Crystal record: Ca2ZnAl6 (C2/m)

The starting structure is a calculated one from the Alexandria database (agm005753221).

We optimised the atoms and lattice with plane-wave r2SCAN, keeping the symmetry. For comparison we relaxed it with PBEsol and the machine-learned potential PET-MAD-S 1.6.

Computing times, on virtual CPUs of a shared Intel Xeon server
Method | k-points | One run
r2SCAN | 6×6×5 | 74 s on 1 CPU
PBEsol | 6×6×5 | 89 s on 1 CPU
r2SCAN+SOC | 6×6×5 | 1.7 min on 2 CPUs
HSE06 | 6×6×5 | 70 s on 4 CPUs
HISS | 6×6×5 | 80 s on 4 CPUs
PET-MAD-S 1.6 | n/a | under 1 s on 1 CPU
One run is the wall time to compute the 9-atom cell from scratch, at fixed geometry with those k-points, plus any analysis of its bands, orbitals and charges, which differs between methods.

The resistivity is only the part that phonons cause in a perfect, ordered crystal, by the Boltzmann equation with harmonic phonons and no thermal expansion. In tests, half of 74 compounds measured 1.1 to 2 times r2SCAN's value, or 1.2 to 2.1 times PBEsol's, in part from their defects. A quarter measured more, carbides often several times as much, and a few about a third less than was computed. The mean over directions is the inverse of the mean conductivity, and is near a polycrystal's value.

The crystal is monoclinic (C2/m). Its primitive cell in extended XYZ format, in Å:
9
Lattice="4.9965 -2.9223 -0.0066 4.9965 2.9223 -0.0066 -1.4803 0 6.1568" pbc="T T T"
Al 0.185 0 4.168
Al 8.327 0 1.976
Al 5.84 -1.367 2.075
Al 2.673 1.367 4.068
Al 2.673 -1.367 4.068
Al 5.84 1.367 2.075
Ca 3.323 0 0.802
Ca 5.19 0 5.342
Zn 0 0 0

Property | Method and value
Formation energy (eV/atom) | r2SCAN gives −0.219, PBEsol gives −0.206, PET-MAD-S 1.6 gives −0.213
Volume per atom (Å³) | r2SCAN gives 19.97, PBEsol gives 19.67, PET-MAD-S 1.6 gives 19.98
Resistivity from phonons at 300 K (mean over directions), in μΩ cm | r2SCAN gives 17.7, PBEsol gives 18.4
Bulk modulus (GPa) | PBEsol gives 61, PET-MAD-S 1.6 gives 58

It has no band gap in r2SCAN. It has none in HSE06 or HISS either.

At 0 K, r2SCAN finds no imaginary vibration in a supercell of 72 atoms.